Computed properties of Ir2PtNiSi4 (Amm2)

The starting structure is that of NiSi (Pmmn), with 1/2 of the Ni replaced by Ir and 1/4 of the Ni replaced by Pt in one ordered arrangement.

We optimised the atoms and lattice with plane-wave PBEsol in VASP, keeping the symmetry. For comparison we relaxed it with the machine-learned potential PET-OMat-S.

Computing times, on virtual CPUs of a shared server
Method | k-points | One run
PBEsol (VASP) | 11×8×8 | 2.3 min on 2 CPUs
r2SCAN+rVV10 (VASP) | 11×8×8 | 7.7 min on 4 CPUs
PET-OMat-S | n/a | under 1 s on 1 CPU
One run is the wall time to compute the 8-atom cell from scratch, at fixed geometry with those k-points, plus any analysis of its bands, orbitals and charges, which differs between methods.

The density of states is a broadened average over interpolated bands, and can be 20% or more from the value at the Fermi level itself. The properties listed below are for a state with no moment on Ni.

Method | Formation energy (eV/atom) | Volume per atom (Å³) | Bulk modulus (GPa) | Density of states at E_F (states/eV per atom)
PBEsol | −0.617 | 13.14 | n/a | 0.28
PET-OMat-S | −0.530 | 13.55 | 200 | n/a

It has no band gap in PBEsol.

At 0 K, PET-OMat-S finds no imaginary vibration in a supercell of 64 atoms.

The crystal is orthorhombic (Amm2). Its primitive cell in POSCAR format:
Ir2PtNiSi4
1.0
0 -3.5665 0
-5.0013 0 2.9461
-5.0013 0 -2.9461
Si Ni Ir Pt
4 1 2 1
Direct
0 0.9262 0.9262
0.5 0.3182 0.847
0 0.4177 0.4177
0.5 0.847 0.3182
0 0.1595 0.1595
0.5 0.583 0.0899
0.5 0.0899 0.583
0 0.6584 0.6584